Relaxed structures: YScAl2N4

In YScAl2N4, every Sc atom was replaced by Ga or In. Each began in the structure of YScAl2N4, and the atoms and the lattice relaxed within its symmetry.

YScAl2N4 (C2/m), relaxed in LDA (SIESTA):
{"group": "C2/m", "cell": {"a": 10.08, "b": 3.082, "c": 5.412, "beta": 99.83}, "sites": [["Al", "4i", 0.2461, 0.5, 0.2397], ["N", "4i", 0.1351, 0.5, 0.8877], ["N", "4i", 0.1401, 0, 0.3638], ["Sc", "2a", 0, 0, 0], ["Y", "2d", 0, 0.5, 0.5]]}

YGaAl2N4 (C2/m), relaxed in LDA (SIESTA):
{"group": "C2/m", "cell": {"a": 10.125, "b": 3.046, "c": 5.259, "beta": 99.87}, "sites": [["Al", "4i", 0.2453, 0.5, 0.2413], ["Ga", "2a", 0, 0, 0], ["N", "4i", 0.1337, 0.5, 0.8961], ["N", "4i", 0.1424, 0, 0.3657], ["Y", "2d", 0, 0.5, 0.5]]}

YGaAl2N4 (C2/m), held on the lattice of YScAl2N4, relaxed in PBEsol (VASP):
{"group": "C2/m", "cell": {"a": 10.15, "b": 3.098, "c": 5.452, "beta": 99.68}, "sites": [["Al", "4i", 0.2415, 0.5, 0.2309], ["Ga", "2a", 0, 0, 0], ["N", "4i", 0.1339, 0.5, 0.8915], ["N", "4i", 0.1397, 0, 0.3546], ["Y", "2d", 0, 0.5, 0.5]]}

YGaAl2N4 (C2/m), held on the lattice of YScAl2N4, relaxed in LDA (SIESTA):
{"group": "C2/m", "cell": {"a": 10.08, "b": 3.082, "c": 5.41, "beta": 99.85}, "sites": [["Al", "4i", 0.2426, 0.5, 0.2343], ["Ga", "2a", 0, 0, 0], ["N", "4i", 0.1336, 0.5, 0.8934], ["N", "4i", 0.1408, 0, 0.3587], ["Y", "2d", 0, 0.5, 0.5]]}
